Crystal record: LiCrGe3O8 (Pc)

The starting structure is that of NaAlSi3O8 (Pc), with Al replaced by Cr, Si replaced by Ge, and Na replaced by Li.

VASP relaxed the atoms and the lattice in PBE+U, with PBE PAW potentials (Li_sv, O, Cr_pv, Ge_d), a 520 eV cutoff, Gaussian smearing of 0.05 eV, U = 3.7 eV on Cr d and 4×4×3 k-points along the computed cell's own vectors. r2SCAN was run once at that geometry, with no U, from the same starting spins. Its potential for Cr has the 3p shell in the core. The spins are collinear and spin–orbit coupling is left out, so no moment has an orbital part. An atom's moment is the part within a sphere round it, so the atoms' moments needn't add up to the cell's. In a test, such moments on V to Ni lay typically 0.2 to 0.4 μB from measured ordered moments. In a test, a search of spin orders like the one below ended with antiparallel spins for three in four known antiferromagnets, and with parallel ones for seven in eight ferromagnets.

Computing times, on virtual CPUs of a shared Intel Xeon server
Method | k-points | Work | Runs | Total CPU time
PBE+U (VASP) | 4×4×3 | 1 cell of 26 atoms, relaxed | 19 | 14 h
r2SCAN (VASP) | 4×4×3 | 1 cell of 26 atoms, fixed geometry | 1 | 2 h
A total includes any relaxation, mostly from another method's geometry, and further runs for band edges, spin states, other properties or references, whose cells and meshes can differ.

The atoms moved far, or the cell changed much in shape, as it relaxed. So its bonds may not be those of the starting structure. The PBE+U formation energy is against the pure elements, each relaxed by the same method but with no U on Cr. It includes the fitted corrections of Wang et al. (2021) that the Materials Project uses: −0.687 eV for each O and −1.999 eV for each Cr. In a test on known compounds, such values lay typically 0.05 eV per atom from measured enthalpies, and over 0.18 in one case of ten. It doesn't show whether the crystal is stable against other compounds.

The crystal is monoclinic, Pc (No. 7), with a = 7.478 Å, b = 5.581 Å, c = 10.812 Å, β = 128.9°. These and the sites are of the conventional cell, and the computed one has 26 atoms.

Element | Site | Position | Spin moment in PBE+U (μB) | Spin moment in r2SCAN (μB)
Li | 2a | 0.4853, 0.2227, 0.5037 | 0.00 | 0.00
O | 2a | 0.8332, 0.6973, 0.2359 | −0.01 | 0.01
O | 2a | 0.4350, 0.0728, 0.6685 | 0.00 | 0.00
O | 2a | 0.1849, 0.1371, 0.2898 | 0.00 | 0.01
O | 2a | 0.5508, 0.4213, 0.3360 | 0.00 | 0.00
O | 2a | 0.2910, 0.5114, 0.0079 | −0.02 | 0.00
O | 2a | 0.7354, 0.0026, 0.9956 | 0.00 | 0.00
O | 2a | 0.8391, 0.1777, 0.2803 | −0.01 | 0.00
O | 2a | 0.1277, 0.6580, 0.1933 | −0.01 | 0.00
Cr | 2a | 0.0323, 0.4283, 0.2897 | 2.91 | 2.83
Ge | 2a | 0.6416, 0.1344, 0.3156 | 0.01 | 0.01
Ge | 2a | 0.9632, 0.0748, 0.7023 | 0.02 | 0.02
Ge | 2a | 0.3542, 0.6289, 0.1814 | 0.01 | 0.01

Property | Method and value
Net spin moment of the 26-atom cell | PBE+U gives 6.00 μB, r2SCAN gives 6.00 μB
Formation energy | PBE+U gives −2.090 eV/atom
Volume | PBE+U gives 13.50 Å³ per atom

In PBE+U the state given has parallel spins, and a gap at the computed k-points. Its spins started with sizes of 4 μB on Cr. The crystal was first relaxed from a start with parallel spins, and one other pattern of signs was then tried at that geometry. The first state is the one given. The other had antiparallel spins that cancel, and lay within 1 meV per atom of Cr of it, above or below. So small a difference leaves the true order open. The relaxation kept the symmetry of the atoms and their starting spins. Any distortions of under 0.02 Å were then averaged out.